Relaxed structures: LaCl3

In LaCl3, every La atom was replaced by Sc, Y or Lu. Each began in the structure of LaCl3, and the atoms and the lattice relaxed within its symmetry.

LuCl3 (P63/m), held on the lattice of LaCl3, relaxed in PBEsol (VASP):
{"group": "P6_3/m", "cell": {"a": 7.429, "c": 4.312}, "sites": [["Cl", "6h", 0.0887, 0.4073, 0.75], ["Lu", "2c", "1/3", "2/3", 0.25]]}
